Crystal record: Zr4O4TeS3 (Cm)

This crystal was modelled from ZrSeTe (Cmc21) by replacing Se by O, then replacing 75% of the Te by S in an ordered pattern.

How was it computed?
Structure relaxed by r2SCAN+D3(BJ) in the program VASP. Relaxed separately: rev-vdW-DF2 (VASP).

Computing times, on virtual CPUs of a shared Intel Xeon server
Method | k-points | One run
r2SCAN+D3(BJ) (VASP) | 9×9×9 | 5 min on 16 CPUs
rev-vdW-DF2 (VASP) | 9×9×9 | 2.7 min on 16 CPUs
One run is the wall time to compute the 12-atom cell from scratch, at fixed geometry with those k-points, plus any analysis of its bands, orbitals and charges, which differs between methods.

Spin-orbit coupling is left out of the properties listed below, though the crystal holds Te. The formation energy's elemental references include the S8 molecule.

Where are the atoms?
The crystal is monoclinic (Cm). Its primitive cell in POSCAR format:
Zr4O4TeS3
1.0
-1.7818 3.0861 0
5.3453 3.0861 -0.0068
-1.7724 -3.0807 -9.2697
O Zr S Te
4 4 3 1
Direct
0.7093 0.2169 0.9186
0.212 0.7079 0.9239
0.4483 0.9472 0.3966
0.9515 0.4526 0.4031
0.9747 0.8123 0.4493
0.478 0.3046 0.456
0.2368 0.4048 0.9736
0.7416 0.9081 0.9832
0.8268 0.6571 0.1536
0.327 0.1643 0.1541
0.0672 0.2299 0.6344
0.5838 0.7512 0.6677

What is known of its stability?
Its r2SCAN+D3(BJ) energy of mixing from ZrOTe and ZrOS in the P63mc structure is +26 meV/atom.

What does the calculation predict?
Property | r2SCAN+D3(BJ) | rev-vdW-DF2
Band gap (eV) | 0.25 | 0.01
Formation energy (eV/atom) | −2.600 | −2.463
Volume per atom (Å³) | 17.00 | 17.11